Relaxed structures: Mo2O3

Films of Mo2O3 were cut with (11-20) or (10-11) faces. Each has the bulk's composition, and bare surfaces. The in-plane lattice was held at the bulk's, and all atoms relaxed.

The (11-20) surface of Mo2O3 (R-3c), 9.3 Å film, relaxed in r2SCAN:
40
Lattice="7.7515 -0.0231 0 -2.1709 5.8147 0 0 0 21.4935" pbc="T T F"
O 6.637 0.945 6.537
O 2.819 4.835 6.537
O 0.852 2.902 6.589
Mo 0.786 1.119 7.291
Mo 0.919 4.684 7.291
Mo 4.78 0.881 7.365
Mo 4.677 4.899 7.365
O 2.8 1.018 7.932
O -1.095 4.785 7.932
O 4.728 2.89 7.96
O 5.814 -0.017 8.851
O -0.086 1.937 8.866
O 1.79 3.866 8.866
Mo 1.896 1.863 9.567
Mo 5.755 1.893 9.592
Mo -0.191 3.941 9.567
Mo 3.701 3.887 9.592
O 1.938 -0.006 10.331
O 3.793 1.914 10.351
O 5.663 3.866 10.351
O 6.748 0.958 11.143
O 2.708 4.822 11.143
O 0.852 2.902 11.163
Mo 0.895 1.033 11.926
Mo 4.787 0.979 11.902
Mo 0.81 4.77 11.926
Mo 4.669 4.801 11.902
O 2.876 0.959 12.628
O 4.728 2.89 12.642
O -1.171 4.844 12.628
O 5.814 -0.017 13.533
O -0.01 1.878 13.561
O 1.715 3.925 13.561
Mo 5.762 1.991 14.129
Mo 3.694 3.789 14.129
Mo 2.005 1.777 14.203
Mo -0.3 4.026 14.203
O 1.938 -0.006 14.905
O 3.905 1.927 14.957
O 5.551 3.853 14.957

The (11-20) surface of Mo2O3 (R-3c), 9.3 Å film, relaxed in PBEsol:
40
Lattice="7.7065 0.0001 0 -2.141 5.7759 0 0 0 21.4935" pbc="T T F"
O 6.615 0.956 6.556
O 0.856 2.888 6.63
O 2.803 4.82 6.556
Mo 0.806 1.102 7.287
Mo 0.906 4.674 7.287
Mo 4.767 0.902 7.377
Mo 4.652 4.874 7.377
O 2.804 1.01 7.962
O 4.709 2.888 7.968
O -1.092 4.766 7.962
O 5.78 0 8.867
O -0.078 1.924 8.869
O 1.79 3.852 8.869
Mo 1.889 1.857 9.571
Mo 5.731 1.902 9.593
Mo -0.177 3.919 9.571
Mo 3.688 3.874 9.593
O 1.927 0 10.334
O 3.777 1.915 10.354
O 5.642 3.861 10.354
O 6.712 0.973 11.14
O 2.706 4.803 11.14
O 0.856 2.888 11.159
Mo 0.893 1.031 11.922
Mo 4.758 0.986 11.901
Mo 0.819 4.745 11.922
Mo 4.661 4.79 11.901
O 2.86 0.964 12.625
O 4.709 2.888 12.626
O -1.148 4.812 12.625
O 5.78 0 13.525
O -0.022 1.878 13.531
O 1.734 3.898 13.531
Mo 5.722 1.987 14.117
Mo 3.697 3.789 14.117
Mo 1.976 1.786 14.207
Mo -0.264 3.99 14.207
O 1.927 0 14.864
O 3.874 1.932 14.938
O 5.545 3.844 14.938

The (10-11) surface of Mo2O3 (R-3c), 9.7 Å film, relaxed in r2SCAN:
25
Lattice="4.6435 0 0 -2.3217 5.7562 0 0 0 22.0916" pbc="T T F"
O 0.898 4.344 6.515
O 3.764 1.69 7.018
Mo 2.098 3.039 7.051
Mo 2.451 0.216 7.439
O -1.482 4.634 7.755
O 1.563 1.925 8.524
Mo -0.019 0.682 8.678
O 0.763 5.087 9.131
Mo 2.335 3.614 9.446
O -0.759 2.309 9.733
O -1.547 5.356 10.36
Mo 0.004 4.051 10.711
O 1.538 2.623 11.046
Mo 0.004 1.195 11.38
O 0.775 5.646 11.731
O -0.759 2.937 12.359
Mo 2.335 1.632 12.646
O 0.763 0.159 12.96
Mo -0.019 4.564 13.414
O 1.563 3.321 13.568
O 3.162 0.612 14.337
Mo 2.451 5.03 14.653
Mo 2.098 2.207 15.04
O -0.88 3.556 15.074
O 0.898 0.902 15.577

The (10-11) surface of Mo2O3 (R-3c), 9.7 Å film, relaxed in PBEsol:
25
Lattice="4.6309 0 0 -2.3155 5.7082 0 0 0 22.0916" pbc="T T F"
O 0.885 4.312 6.55
Mo 2.102 3.006 7.049
O 3.752 1.674 7.051
Mo 2.428 0.207 7.459
O -1.479 4.596 7.765
O 1.559 1.909 8.529
Mo -0.017 0.674 8.685
O 0.761 5.035 9.139
Mo 2.332 3.583 9.448
O -0.756 2.286 9.734
O -1.535 5.311 10.365
Mo 0.007 4.014 10.714
O 1.54 2.601 11.046
Mo 0.007 1.188 11.377
O 0.78 5.6 11.726
O -0.756 2.916 12.358
Mo 2.332 1.619 12.644
O 0.761 0.167 12.952
Mo -0.017 4.528 13.406
O 1.559 3.293 13.562
O 3.152 0.606 14.327
Mo 2.428 4.995 14.633
Mo 2.102 2.196 15.042
O -0.879 3.528 15.04
O 0.885 0.89 15.541
